Relaxed structures: CBrN

In CBrN, every Br atom was replaced by F, Cl or I. Each began in the structure of CBrN, and the atoms and the lattice relaxed within its symmetry.

CBrN (P4/nmm), unstable to distortion according to a learned potential, relaxed in r2SCAN+rVV10 (our DFT code):
{"group": "P4/nmm", "origin": 2, "cell": {"a": 4.783, "c": 5.769}, "sites": [["Br", "2c", 0.25, 0.25, 0.8535], ["C", "2c", 0.25, 0.25, 0.5454], ["N", "2c", 0.25, 0.25, 0.3445]]}

CFN (P4/nmm), relaxed in rVV10 (our DFT code):
{"group": "P4/nmm", "origin": 2, "cell": {"a": 4.352, "c": 5.348}, "sites": [["C", "2c", 0.25, 0.25, 0.5804], ["F", "2c", 0.25, 0.25, 0.8175], ["N", "2c", 0.25, 0.25, 0.3623]]}

CFN (P4/nmm), relaxed in r2SCAN+D3(BJ) (our DFT code):
{"group": "P4/nmm", "origin": 2, "cell": {"a": 4.346, "c": 5.403}, "sites": [["C", "2c", 0.25, 0.25, 0.5747], ["F", "2c", 0.25, 0.25, 0.8056], ["N", "2c", 0.25, 0.25, 0.3606]]}

CFN (P4/nmm), relaxed in r2SCAN+rVV10 (our DFT code):
{"group": "P4/nmm", "origin": 2, "cell": {"a": 4.293, "c": 5.363}, "sites": [["C", "2c", 0.25, 0.25, 0.5737], ["F", "2c", 0.25, 0.25, 0.8063], ["N", "2c", 0.25, 0.25, 0.3578]]}

CFN (P4/nmm), relaxed in LDA (CP2K):
{"group": "P4/nmm", "origin": 2, "cell": {"a": 4.144, "c": 5.217}, "sites": [["C", "2c", 0.25, 0.25, 0.5769], ["F", "2c", 0.25, 0.25, 0.8168], ["N", "2c", 0.25, 0.25, 0.3539]]}

CClN (P4/nmm), relaxed in rVV10 (our DFT code):
{"group": "P4/nmm", "origin": 2, "cell": {"a": 4.601, "c": 5.648}, "sites": [["C", "2c", 0.25, 0.25, 0.5662], ["Cl", "2c", 0.25, 0.25, 0.8541], ["N", "2c", 0.25, 0.25, 0.3594]]}

CClN (P4/nmm), relaxed in r2SCAN+D3(BJ) (our DFT code):
{"group": "P4/nmm", "origin": 2, "cell": {"a": 4.637, "c": 5.684}, "sites": [["C", "2c", 0.25, 0.25, 0.5655], ["Cl", "2c", 0.25, 0.25, 0.8488], ["N", "2c", 0.25, 0.25, 0.3617]]}

CClN (P4/nmm), relaxed in r2SCAN+rVV10 (our DFT code):
{"group": "P4/nmm", "origin": 2, "cell": {"a": 4.584, "c": 5.673}, "sites": [["C", "2c", 0.25, 0.25, 0.5652], ["Cl", "2c", 0.25, 0.25, 0.8491], ["N", "2c", 0.25, 0.25, 0.3608]]}

CClN (P4/nmm), relaxed in LDA (CP2K):
{"group": "P4/nmm", "origin": 2, "cell": {"a": 4.459, "c": 5.47}, "sites": [["C", "2c", 0.25, 0.25, 0.5661], ["Cl", "2c", 0.25, 0.25, 0.8598], ["N", "2c", 0.25, 0.25, 0.3529]]}

CIN (P4/nmm), unstable to distortion according to a learned potential, relaxed in rVV10 (our DFT code):
{"group": "P4/nmm", "origin": 2, "cell": {"a": 5.155, "c": 5.923}, "sites": [["C", "2c", 0.25, 0.25, 0.5074], ["I", "2c", 0.25, 0.25, 0.8507], ["N", "2c", 0.25, 0.25, 0.3102]]}

CIN (P4/nmm), unstable to distortion according to a learned potential, relaxed in r2SCAN+D3(BJ) (our DFT code):
{"group": "P4/nmm", "origin": 2, "cell": {"a": 5.239, "c": 5.943}, "sites": [["C", "2c", 0.25, 0.25, 0.5099], ["I", "2c", 0.25, 0.25, 0.8466], ["N", "2c", 0.25, 0.25, 0.315]]}

CIN (P4/nmm), unstable to distortion according to a learned potential, relaxed in r2SCAN+rVV10 (our DFT code):
{"group": "P4/nmm", "origin": 2, "cell": {"a": 5.168, "c": 5.928}, "sites": [["C", "2c", 0.25, 0.25, 0.5095], ["I", "2c", 0.25, 0.25, 0.8471], ["N", "2c", 0.25, 0.25, 0.3139]]}

CIN (P4/nmm), unstable to distortion according to a learned potential, relaxed in LDA (CP2K):
{"group": "P4/nmm", "origin": 2, "cell": {"a": 5.142, "c": 5.757}, "sites": [["C", "2c", 0.25, 0.25, 0.5058], ["I", "2c", 0.25, 0.25, 0.8577], ["N", "2c", 0.25, 0.25, 0.3033]]}

CIN (P4/nmm), held on the lattice of CBrN, relaxed in HSE06+D3 (VASP):
{"group": "P4/nmm", "origin": 2, "cell": {"a": 5.099, "c": 5.76}, "sites": [["C", "2c", 0.25, 0.25, 0.5066], ["I", "2c", 0.25, 0.25, 0.853], ["N", "2c", 0.25, 0.25, 0.3058]]}

CIN (P4/nmm), held on the lattice of CBrN, relaxed in rVV10 (our DFT code):
{"group": "P4/nmm", "origin": 2, "cell": {"a": 4.803, "c": 5.739}, "sites": [["C", "2c", 0.25, 0.25, 0.5013], ["I", "2c", 0.25, 0.25, 0.8534], ["N", "2c", 0.25, 0.25, 0.2982]]}

CIN (P4/nmm), held on the lattice of CBrN, relaxed in r2SCAN+D3(BJ) (our DFT code):
{"group": "P4/nmm", "origin": 2, "cell": {"a": 4.846, "c": 5.776}, "sites": [["C", "2c", 0.25, 0.25, 0.5062], ["I", "2c", 0.25, 0.25, 0.8512], ["N", "2c", 0.25, 0.25, 0.3059]]}

CIN (P4/nmm), held on the lattice of CBrN, relaxed in r2SCAN+rVV10 (our DFT code):
{"group": "P4/nmm", "origin": 2, "cell": {"a": 4.783, "c": 5.769}, "sites": [["C", "2c", 0.25, 0.25, 0.506], ["I", "2c", 0.25, 0.25, 0.8514], ["N", "2c", 0.25, 0.25, 0.3054]]}

CIN (P4/nmm), held on the lattice of CBrN, relaxed in LDA (CP2K):
{"group": "P4/nmm", "origin": 2, "cell": {"a": 4.686, "c": 5.614}, "sites": [["C", "2c", 0.25, 0.25, 0.5017], ["I", "2c", 0.25, 0.25, 0.8594], ["N", "2c", 0.25, 0.25, 0.2945]]}
